Monoclinic Li2BiSbS4 from first principles

The starting structure is a calculated one from the Alexandria database (agm004788458).

Method
r2SCAN: meta-GGA DFT (our DFT code), gave the structure
HSE06: hybrid DFT (our DFT code), at the r2SCAN geometry
PBEsol: plane-wave DFT (our DFT code), relaxed for itself
SevenNet-0: machine-learned potential, relaxed for itself

Computing times, on virtual CPUs of a shared AMD EPYC server
Method | k-points | One run
r2SCAN (our DFT code) | 4×6×4 | 40 s on 1 CPU
PBEsol (our DFT code) | 4×6×4 | 21 s on 1 CPU
r2SCAN+D3(BJ) (our DFT code) | 4×6×4 | 18 s on 1 CPU
TASK (VASP) | 4×6×4 | not given
HSE06 (our DFT code) | 2×4×2 | 28 s on 1 CPU
HISS+SOC (our DFT code) | 2×4×2 | 98 s on 2 CPUs
SevenNet-0 | n/a | under 1 s on 1 CPU
One run is the wall time to compute the 8-atom cell from scratch, at fixed geometry with those k-points, plus any analysis of its bands, orbitals and charges, which differs between methods.

Spin-orbit coupling is left out of the properties listed below, though the crystal holds Bi and Sb. The formation energy's elemental references include the S8 molecule.

Structure
The crystal is monoclinic (P2/m). Its primitive cell in POSCAR format:
Li2BiSbS4
1.0
6.695 0 0.0058
0 3.923 0
-2.3026 0 6.3917
Li S Sb Bi
2 4 1 1
Direct
0 0 0
0 0.5 0.5
0.2394 0 0.7409
0.7606 0 0.2591
0.2426 0.5 0.253
0.7574 0.5 0.747
0.5 0 0.5
0.5 0.5 0

Li has 6 S at 2.70 to 2.75 Å; Bi has 6 S at 2.81 to 2.82 Å; Sb has 6 S at 2.77 Å.

Stability
At 0 K, r2SCAN finds it unstable, with imaginary vibration at the zone centre (down to 87i cm⁻¹), though PBEsol in the program VASP finds no imaginary vibration at the zone centre.

Properties
Property | r2SCAN | HSE06 | PBEsol | SevenNet-0
Band gap (eV) | 1.42 | 1.69 | 1.03 | n/a
Formation energy (eV/atom) | −0.805 | n/a | −0.749 | −0.695
Volume per atom (Å³) | 20.99 | n/a | 20.29 | 21.24
Bulk modulus (GPa) | n/a | n/a | 48 | 41
Harmonic-mean electron mass (m_e) | 0.296 | n/a | 0.265 | n/a
Harmonic-mean hole mass (m_e) | 0.97 | n/a | 0.95 | n/a

In r2SCAN the gap is nearly direct; the valence edge is mainly S p; the conduction edge is mainly Sb p, Bi p and S s.